Computed properties of CdLiBi (P4/nmm)

This crystal was modelled from MgCuBi (P4/nmm; itself made from MgCuAs by substitution) by replacing Cu by Li, then replacing Mg by Cd.

Structure relaxed by PBEsol in our DFT code. Relaxed separately: the machine-learned potential PET-OMat-S, r2SCAN (our DFT code) and RPBE+D3 (VASP).

Computing times, on virtual CPUs of a shared Intel Xeon (Granite Rapids) server
Method | k-points | One run
PBEsol (our DFT code) | 9×9×6 | 15 s on 1 CPU
RPBE+D3 (VASP) | 9×9×6 | not given
r2SCAN (our DFT code) | 9×9×6 | 96 s on 1 CPU
HSE06 (our DFT code) | 5×5×3 | 2.3 min on 1 CPU
PET-OMat-S | n/a | under 1 s on 1 CPU
One run is the wall time to compute the 6-atom cell from scratch, at fixed geometry with those k-points, plus any analysis of its bands, orbitals and charges, which differs between methods.

The density of states is a broadened average over interpolated bands, and can be 20% or more from the value at the Fermi level itself.

The crystal is tetragonal (P4/nmm). Its primitive cell in JSON:
{"lattice_angstrom": [[4.4244, 0.0, 0.0], [0.0, 4.4244, 0.0], [0.0, 0.0, 6.9908]], "species": ["Cd", "Cd", "Li", "Li", "Bi", "Bi"], "fractional": [[0.0, 0.5, 0.2922], [0.5, 0.0, 0.7078], [0.5, 0.5, 0.0], [0.0, 0.0, 0.0], [0.0, 0.5, 0.7195], [0.5, 0.0, 0.2805]]}

Property | Method and value
Formation energy (eV/atom) | PBEsol gives −0.233, PET-OMat-S gives −0.214, r2SCAN gives −0.264, RPBE+D3 gives −0.289
Volume per atom (Å³) | PBEsol gives 22.81, PET-OMat-S gives 24.14, r2SCAN gives 23.74, RPBE+D3 gives 24.30
Bulk modulus (GPa) | PBEsol gives 41
Density of states at E_F (states/eV per atom) | PBEsol gives 0.35, r2SCAN gives 0.29, RPBE+D3 gives 0.38
Shear modulus (GPa) | PBEsol gives 16
Debye temperature from elasticity (K) | PBEsol gives 165

It has no band gap in PBEsol, and the states at the Fermi level are mainly Bi p.

At 0 K, PBEsol finds no imaginary vibration at the zone centre, though PET-OMat-S finds almost no stiffness against one strain.